Crystal record: Ba2MgF6 (I4/mmm)

The starting structure is a calculated one, made by putting other elements into a structure from the Materials Project or the Crystallography Open Database and relaxing it with the learned potential PET-OMat.

Method
r2SCAN: meta-GGA DFT (our DFT code), gave the structure
HSE06: hybrid DFT (VASP), at the r2SCAN geometry
PBEsol: plane-wave DFT (our DFT code), relaxed for itself

Computing times, on virtual CPUs of a shared AMD EPYC server
Method | k-points | One run
r2SCAN (our DFT code) | 7×7×7 | 67 s on 1 CPU
PBEsol (our DFT code) | 7×7×7 | 28 s on 1 CPU
mBJ (VASP) | 7×7×7 | not given
HLE17 (VASP) | 7×7×7 | not given
B1WC (VASP) | 4×4×4 | not given
HSE06 (VASP) | 4×4×4 | not given
HSE06+BSE (VASP) | 4×4×4 | not given
One run is the wall time to compute the 9-atom cell from scratch, at fixed geometry with those k-points, plus any analysis of its bands, orbitals and charges, which differs between methods. The time of a method with +BSE in its name includes its semilocal bands and screening, but not the run whose gap it borrows.

Structure
data_Ba2MgF6
_symmetry_space_group_name_H-M 'I4/mmm'
_symmetry_Int_Tables_number 139
_cell_length_a 4.033
_cell_length_b 4.033
_cell_length_c 16.386
_cell_angle_alpha 90
_cell_angle_beta 90
_cell_angle_gamma 90
loop_
_atom_site_label
_atom_site_fract_x
_atom_site_fract_y
_atom_site_fract_z
F1 0 0.5 0
F2 0 0.5 0.25
F3 0 0 0.1174
Mg1 0 0 0
Ba1 0 0 0.3495

Properties
Property | r2SCAN | HSE06 | PBEsol
Band gap (eV) | 7.63 | 9.02 | 6.97
Formation energy (eV/atom) | −4.069 | n/a | −3.768
Volume per atom (Å³) | 14.81 | n/a | 14.61
Mean static permittivity | 12.5 | n/a | 16.3
Bulk modulus (GPa) | n/a | n/a | 65

In r2SCAN the gap is nearly direct; the valence edge is mainly F p; the conduction edge is mainly Ba d. Local-orbital optB88-vdW in the program CP2K has no result, as it failed a test of convergence. Excitons were added by the Bethe-Salpeter equation (HSE06+BSE, in VASP), on PBEsol bands moved rigidly to the gap of HSE06. In tests, such excitons' binding energies lay up to 35% above those of published calculations. The ions are held still. In a polar crystal their screening weakens the real binding, at times severalfold if it is well under 1 eV. The equation's k-mesh and limited bands can put its refractive index 5% off, or 10% near the absorption edge. HSE06's gap is often 1 to 3 eV too narrow in a wide-gap crystal, and about 1 eV in a thin film, which puts the excitons too low by as much, and an index up to 15% too high. In HSE06+BSE, the lowest direct exciton's binding energy is 1.31 eV and the mean refractive index at 589 nm is 1.63. The binding energy counts from the smallest direct gap, and that exciton is dark or weak.

Stability
At 0 K, r2SCAN finds no imaginary vibration at the zone centre, though the machine-learned potential PET-MAD-S 1.6+D3(BJ) finds it unstable, with imaginary vibration in a supercell of 36 atoms (down to 32i cm⁻¹).